Relaxed structures: In5GaN4As2

One point defect at a time was put into In5GaN4As2: In vacancy (site 2 of 5); Ga interstitial; Li interstitial. The perfect cell has 24 atoms. Its lattice was held, and the atoms relaxed.

In5GaN4As2 (Cm), relaxed in r2SCAN:
{"group": "Cm", "cell": {"a": 19.537, "b": 3.709, "c": 6.124, "beta": 90.47}, "sites": [["As", "2a", 0.2212, 0, 0.8781], ["As", "2a", 0.3852, 0.5, 0.8715], ["Ga", "2a", 0.2766, 0.5, 0.042], ["In", "2a", 0.0564, 0.5, 0.5221], ["In", "2a", 0.0996, 0, 0.0257], ["In", "2a", 0.2207, 0, 0.4512], ["In", "2a", 0.3901, 0.5, 0.4491], ["In", "2a", 0.4583, 0, 0.029], ["N", "2a", 0.0574, 0.5, 0.8859], ["N", "2a", 0.1068, 0, 0.3878], ["N", "2a", 0.2778, 0.5, 0.356], ["N", "2a", 0.4498, 0, 0.3816]]}

In5GaN4As2 (started in Cm), relaxed in PBEsol (doubtful: it relaxed to a cell whose proportions differ from the given one's by over 8%):
24
Lattice="-0.0285 -3.6771 6.1261 0.0289 -3.6779 -6.1265 9.7623 1.8382 -0.0461" pbc="T T T"
As 2.283 -3.68 -5.338
In 8.673 -3.678 -3.243
In 2.157 -3.677 -2.752
In 5.469 -1.839 -2.788
N 7.685 -1.839 -2.413
N 0.984 -5.516 -2.341
N 0.984 -1.838 -2.341
N 4.345 -3.677 -2.211
Ga 4.364 -3.676 -0.29
Ga 4.364 0.001 -0.29
In 0.807 -5.518 -0.185
In 7.816 -5.517 -0.203
In 0.807 -1.84 -0.185
In 7.816 -1.839 -0.203
As 5.448 -5.515 0.729
N 8.639 -3.678 0.661
As 5.448 -1.838 0.729
N 8.639 -0.001 0.661
As 2.254 -3.68 0.788
In 8.644 -3.678 2.884
In 5.441 -1.839 3.339
In 2.128 -3.677 3.375
N 7.656 -1.839 3.713
N 4.316 -3.677 3.915

A neutral In vacancy (site 2 of 5) in In5GaN4As2 (Cm), 24-atom cell, relaxed in r2SCAN:
23
Lattice="-0.0251 -3.7086 6.1238 0.0253 -3.7086 -6.1238 9.7685 1.854 -0.0406" pbc="T T T"
In 8.586 -3.685 -3.037
In 2.066 -3.716 -2.909
In 5.522 -1.787 -2.7
N 7.646 -1.831 -2.496
N 0.98 -5.565 -2.287
N 4.287 -3.653 -2.298
N 0.936 -1.901 -2.318
Ga 4.103 -3.836 -0.462
In 0.288 -2.112 -0.252
Ga 4.643 -0.026 -0.273
In 0.858 -5.601 -0.106
In 7.692 -5.487 -0.112
As 6.718 -1.417 0.504
As 2.285 -0.343 0.61
As 5.301 -5.37 0.797
N 8.792 -3.942 0.771
N 8.156 -0.117 0.797
As 2.154 -3.533 0.874
In 8.585 -3.737 2.878
In 5.539 -1.802 3.086
In 2.135 -3.737 3.538
N 7.673 -1.886 3.823
N 4.37 -3.616 3.918

A neutral In vacancy (site 2 of 5) in In5GaN4As2 (Cm), 24-atom cell, relaxed in PBEsol (doubtful: it relaxed to a cell whose proportions differ from the given one's by over 8%):
23
Lattice="-0.0285 -3.6771 6.1261 0.0289 -3.6779 -6.1265 9.7623 1.8382 -0.0461" pbc="T T T"
In 8.577 -3.65 -3.044
In 2.067 -3.687 -2.901
In 5.504 -1.788 -2.721
N 7.629 -1.81 -2.441
N 0.964 -5.511 -2.272
N 4.284 -3.645 -2.316
N 0.926 -1.881 -2.325
Ga 4.131 -3.795 -0.466
In 0.309 -2.067 -0.25
Ga 4.657 -0.099 -0.292
In 0.825 -5.513 -0.09
In 7.691 -5.431 -0.123
As 6.821 -1.481 0.456
As 2.275 -0.322 0.616
As 5.299 -5.372 0.792
N 8.714 -3.807 0.754
N 8.18 -0.119 0.79
As 2.185 -3.471 0.89
In 8.563 -3.7 2.886
In 5.523 -1.809 3.051
In 2.122 -3.699 3.553
N 7.653 -1.864 3.821
N 4.348 -3.605 3.908

A neutral Ga interstitial in In5GaN4As2 (Cm), 24-atom cell, relaxed in r2SCAN:
25
Lattice="-0.0251 -3.7086 6.1238 0.0253 -3.7086 -6.1238 9.7685 1.854 -0.0406" pbc="T T T"
In 8.693 -3.696 -3.22
In 2.158 -3.775 -2.667
In 5.525 -1.862 -2.685
N 0.942 -1.862 -2.47
N 7.716 -1.858 -2.38
N 0.968 -5.561 -2.254
N 4.39 -3.752 -2.159
In 0.637 -1.873 -0.376
In 7.891 -5.542 -0.26
Ga 4.4 -3.684 -0.256
Ga 4.412 -0.03 -0.256
In 7.817 -1.865 -0.176
In 0.83 -5.545 -0.095
As 5.537 -5.563 0.736
N 8.634 -3.713 0.663
As 2.193 -0.18 0.745
N 8.602 0.015 0.678
As 2.2 -3.516 0.78
As 5.465 -1.86 0.783
Ga 3.211 -5.564 1.784
In 8.602 -3.718 2.859
In 5.484 -1.855 3.398
In 2.131 -3.653 3.487
N 7.695 -1.847 3.685
N 4.374 -3.674 3.964

A neutral Ga interstitial in In5GaN4As2 (Cm), 24-atom cell, relaxed in PBEsol (doubtful: it relaxed to a cell whose proportions differ from the given one's by over 8%):
25
Lattice="-0.0285 -3.6771 6.1261 0.0289 -3.6779 -6.1265 9.7623 1.8382 -0.0461" pbc="T T T"
In 8.695 -3.663 -3.231
In 2.157 -3.75 -2.668
In 5.525 -1.849 -2.687
N 0.946 -1.848 -2.502
N 7.712 -1.841 -2.39
N 0.959 -5.514 -2.235
N 4.378 -3.719 -2.167
In 0.611 -1.862 -0.413
In 7.89 -5.487 -0.279
Ga 4.39 -3.663 -0.258
Ga 4.407 -0.034 -0.253
In 7.809 -1.849 -0.189
In 0.851 -5.49 -0.07
As 5.549 -5.522 0.742
N 8.637 -3.679 0.656
N 8.593 0.019 0.674
As 2.207 -3.436 0.801
As 5.47 -1.854 0.793
As 2.194 -0.216 0.755
Ga 3.206 -5.514 1.776
In 8.59 -3.686 2.84
In 5.478 -1.842 3.402
In 2.127 -3.617 3.501
N 7.687 -1.83 3.674
N 4.36 -3.65 3.963

A neutral Li interstitial in In5GaN4As2 (Cm), 24-atom cell, relaxed in r2SCAN:
25
Lattice="-0.0251 -3.7086 6.1238 0.0253 -3.7086 -6.1238 9.7685 1.854 -0.0406" pbc="T T T"
In 8.672 -3.716 -3.207
In 2.121 -3.781 -2.692
In 5.566 -1.853 -2.716
N 1.016 -1.853 -2.387
N 7.738 -1.852 -2.379
N 0.95 -5.567 -2.261
N 4.345 -3.696 -2.217
Ga 4.37 -3.687 -0.291
Ga 4.378 -0.021 -0.287
In 7.855 -5.554 -0.201
In 0.745 -1.856 -0.25
In 7.837 -1.863 -0.164
In 0.834 -5.564 -0.091
As 5.473 -5.56 0.716
N 8.641 -3.715 0.689
As 5.457 -1.857 0.729
N 8.63 0.007 0.684
As 2.218 -3.617 0.789
As 2.223 -0.094 0.786
Li 3.261 -5.564 1.736
In 8.651 -3.702 2.902
In 5.439 -1.854 3.348
In 2.102 -3.638 3.436
N 7.66 -1.856 3.726
N 4.324 -3.721 3.91

A neutral Li interstitial in In5GaN4As2 (Cm), 24-atom cell, relaxed in PBEsol (doubtful: it relaxed to a cell whose proportions differ from the given one's by over 8%):
25
Lattice="-0.0285 -3.6771 6.1261 0.0289 -3.6779 -6.1265 9.7623 1.8382 -0.0461" pbc="T T T"
In 8.671 -3.684 -3.216
In 2.118 -3.75 -2.691
In 5.564 -1.837 -2.721
N 1.006 -1.837 -2.398
N 7.732 -1.837 -2.387
N 0.942 -5.521 -2.248
N 4.337 -3.663 -2.226
Ga 4.364 -3.656 -0.298
In 0.725 -1.84 -0.267
Ga 4.379 -0.018 -0.296
In 7.851 -5.504 -0.215
In 7.832 -1.851 -0.177
In 0.85 -5.523 -0.074
As 5.48 -5.51 0.719
N 8.644 -3.685 0.683
As 5.462 -1.842 0.732
N 8.62 0.008 0.684
As 2.224 -3.564 0.796
As 2.236 -0.123 0.794
Li 3.262 -5.52 1.746
In 8.638 -3.67 2.887
In 5.433 -1.835 3.345
In 2.097 -3.606 3.439
N 7.649 -1.84 3.719
N 4.314 -3.688 3.902
